Relaxed structures: CsK4

Films of CsK4 with (010) faces were cut to different thicknesses. Each has the bulk's composition, and bare surfaces. The in-plane lattice was held at the bulk's, and all atoms relaxed.

The (010) surface of CsK4 (C2/m), 7.4 Å film, relaxed in LDA:
10
Lattice="21.2536 -0.0018 0 -0.3792 4.5236 0 0 0 16.6784" pbc="T T F"
Cs 0 0 5.71
K 4.356 1.662 6.471
K 16.518 2.859 6.471
K 12.608 0.977 7.062
K 8.266 3.544 7.062
K 19.083 1.282 9.616
K 1.792 3.24 9.616
K 6.081 0.599 10.208
K 14.794 3.923 10.208
Cs 10.437 2.261 10.969

The (010) surface of CsK4 (C2/m), 11.0 Å film, relaxed in LDA:
15
Lattice="21.2536 -0.0018 0 -0.3792 4.5236 0 0 0 20.3569" pbc="T T F"
Cs 0 0 6.237
K 12.624 0.876 6.409
K 8.251 3.646 6.409
K 4.329 1.692 6.833
K 16.546 2.83 6.833
K 6.419 0.007 10.178
K 19.049 1.311 10.178
Cs 10.437 2.261 10.178
K 1.825 3.211 10.178
K 14.455 4.515 10.178
K 4.329 1.692 13.524
K 16.546 2.83 13.524
K 12.624 0.876 13.948
K 8.251 3.646 13.948
Cs 0 0 14.12

The (010) surface of CsK4 (C2/m), 14.7 Å film, relaxed in LDA:
20
Lattice="21.2536 -0.0018 0 -0.3792 4.5236 0 0 0 24.0353" pbc="T T F"
Cs 0 0 6.026
K 4.434 1.472 6.617
K 16.44 3.049 6.617
K 12.625 0.944 6.721
K 8.25 3.578 6.721
K 18.93 1.528 9.829
K 1.945 2.994 9.829
K 6.284 0.239 10.317
K 14.59 4.283 10.317
Cs 10.437 2.261 10.518
Cs 0 0 13.518
K 4.153 2.022 13.718
K 16.722 2.5 13.718
K 12.761 0.731 14.206
K 8.113 3.791 14.206
K 19.066 1.315 17.314
K 1.809 3.206 17.314
K 6.003 0.788 17.419
K 14.872 3.733 17.419
Cs 10.437 2.261 18.009
